Crystal record: Sr4PbTe5 (I4/m)

This crystal was modelled from Sr4PbS5 (I4/m) by replacing S by Te.

Method
r2SCAN: meta-GGA DFT (our DFT code), gave the structure
HSE06: hybrid DFT (our DFT code), at the r2SCAN geometry
PBEsol: plane-wave DFT (our DFT code), relaxed for itself
MACE-MPA-0: machine-learned potential, relaxed for itself

Computing times, on virtual CPUs of a shared AMD EPYC server
Method | k-points | One run
r2SCAN (our DFT code) | 5×5×5 | 77 s on 1 CPU
PBEsol (our DFT code) | 5×5×5 | 49 s on 1 CPU
GLLB-SC (GPAW) | 5×5×5 | not given
mBEEF (VASP) | 5×5×5 | not given
HISS (our DFT code) | 3×3×3 | 40 s on 2 CPUs
HSE06 (our DFT code) | 3×3×3 | 39 s on 2 CPUs
MACE-MPA-0 | n/a | under 1 s on 1 CPU
One run is the wall time to compute the 10-atom cell from scratch, at fixed geometry with those k-points, plus any analysis of its bands, orbitals and charges, which differs between methods.

Spin-orbit coupling is left out of the properties listed below, though the crystal holds Pb and Te.

Structure
The crystal is tetragonal, I4/m (No. 87), with a = 10.566 Å, c = 6.667 Å. Its sites are Te 2b (0, 0, 1/2), 8h (0.2977, 0.0988, 0); Sr 8h (0.2006, 0.3996, 0); Pb 2a (0, 0, 0). Sr has 6 Te at 3.33 to 3.37 Å.

Properties
Property | Method and value
Band gap (eV) | r2SCAN gives 2.16, HSE06 gives 2.38, PBEsol gives 1.79
Formation energy (eV/atom) | r2SCAN gives −1.731, PBEsol gives −1.462, MACE-MPA-0 gives −1.500
Volume per atom (Å³) | r2SCAN gives 37.22, PBEsol gives 35.61, MACE-MPA-0 gives 37.38
Mean static permittivity | PBEsol gives 24.7
Bulk modulus (GPa) | PBEsol gives 37, MACE-MPA-0 gives 36
Harmonic-mean electron mass (m_e) | PBEsol gives 0.204
Harmonic-mean hole mass (m_e) | PBEsol gives 0.88
Mean electronic permittivity | r2SCAN gives 6.88, PBEsol gives 8.04
Shear modulus (GPa) | PBEsol gives 21, MACE-MPA-0 gives 22

In r2SCAN the gap is indirect; the valence edge is mainly Te p; the conduction edge is mainly Pb p. mBEEF in the program VASP disagrees on the harmonic-mean hole mass, giving 0.32 m_e. GLLB-SC in the program GPAW disagrees on the band gap, giving 3.16 eV.

Stability
At 0 K, r2SCAN finds a vibration that is very soft or unstable, though PBEsol finds no imaginary vibration at the zone centre.